Relaxed structures: Mg2CdZn2S5

In Mg2CdZn2S5, every S atom was replaced by Se or Te. Each began in the structure of Mg2CdZn2S5, and the atoms and the lattice relaxed within its symmetry.

Mg2CdZn2S5 (R3m), relaxed in HSE06 (our DFT code):
{"group": "R3m", "cell": {"a": 3.967, "c": 48.676}, "sites": [["Cd", "3a", 0, 0, 0.7325], ["Mg", "3a", 0, 0, 0.1369], ["Mg", "3a", 0, 0, 0.997], ["S", "3a", 0, 0, 0.0866], ["S", "3a", 0, 0, 0.2166], ["S", "3a", 0, 0, 0.4868], ["S", "3a", 0, 0, 0.6805], ["S", "3a", 0, 0, 0.9465], ["Zn", "3a", 0, 0, 0.2649], ["Zn", "3a", 0, 0, 0.5351]]}

Mg2CdZn2S5 (R3m), relaxed in MS0 (VASP):
{"group": "R3m", "cell": {"a": 3.959, "c": 48.61}, "sites": [["Cd", "3a", 0, 0, 0.7325], ["Mg", "3a", 0, 0, 0.137], ["Mg", "3a", 0, 0, 0.997], ["S", "3a", 0, 0, 0.0869], ["S", "3a", 0, 0, 0.2166], ["S", "3a", 0, 0, 0.4868], ["S", "3a", 0, 0, 0.6804], ["S", "3a", 0, 0, 0.9465], ["Zn", "3a", 0, 0, 0.2648], ["Zn", "3a", 0, 0, 0.5348]]}

Mg2CdZn2Se5 (R3m), relaxed in HSE06 (our DFT code):
{"group": "R3m", "cell": {"a": 4.162, "c": 51.129}, "sites": [["Cd", "3a", 0, 0, 0.2674], ["Mg", "3a", 0, 0, 0.0028], ["Mg", "3a", 0, 0, 0.8634], ["Se", "3a", 0, 0, 0.0534], ["Se", "3a", 0, 0, 0.3192], ["Se", "3a", 0, 0, 0.5133], ["Se", "3a", 0, 0, 0.7834], ["Se", "3a", 0, 0, 0.9138], ["Zn", "3a", 0, 0, 0.4649], ["Zn", "3a", 0, 0, 0.7351]]}

Mg2CdZn2Te5 (R3m), relaxed in HSE06 (our DFT code):
{"group": "R3m", "cell": {"a": 4.487, "c": 55.307}, "sites": [["Cd", "3a", 0, 0, 0.7327], ["Mg", "3a", 0, 0, 0.136], ["Mg", "3a", 0, 0, 0.9973], ["Te", "3a", 0, 0, 0.0854], ["Te", "3a", 0, 0, 0.2168], ["Te", "3a", 0, 0, 0.4869], ["Te", "3a", 0, 0, 0.6815], ["Te", "3a", 0, 0, 0.9466], ["Zn", "3a", 0, 0, 0.2649], ["Zn", "3a", 0, 0, 0.5352]]}

Mg2CdZn2Te5 (R3m), relaxed in MS0 (VASP):
{"group": "R3m", "cell": {"a": 4.473, "c": 55.13}, "sites": [["Cd", "3a", 0, 0, 0.2674], ["Mg", "3a", 0, 0, 0.0029], ["Mg", "3a", 0, 0, 0.864], ["Te", "3a", 0, 0, 0.0538], ["Te", "3a", 0, 0, 0.3184], ["Te", "3a", 0, 0, 0.5126], ["Te", "3a", 0, 0, 0.7831], ["Te", "3a", 0, 0, 0.9148], ["Zn", "3a", 0, 0, 0.4644], ["Zn", "3a", 0, 0, 0.7351]]}

Mg2CdZn2Se5 (R3m), held on the lattice of Mg2CdZn2S5, relaxed in HSE06 (our DFT code):
{"group": "R3m", "cell": {"a": 3.967, "c": 48.676}, "sites": [["Cd", "3a", 0, 0, 0.732], ["Mg", "3a", 0, 0, 0.1368], ["Mg", "3a", 0, 0, 0.9968], ["Se", "3a", 0, 0, 0.0867], ["Se", "3a", 0, 0, 0.2167], ["Se", "3a", 0, 0, 0.4869], ["Se", "3a", 0, 0, 0.6802], ["Se", "3a", 0, 0, 0.9464], ["Zn", "3a", 0, 0, 0.2653], ["Zn", "3a", 0, 0, 0.5355]]}
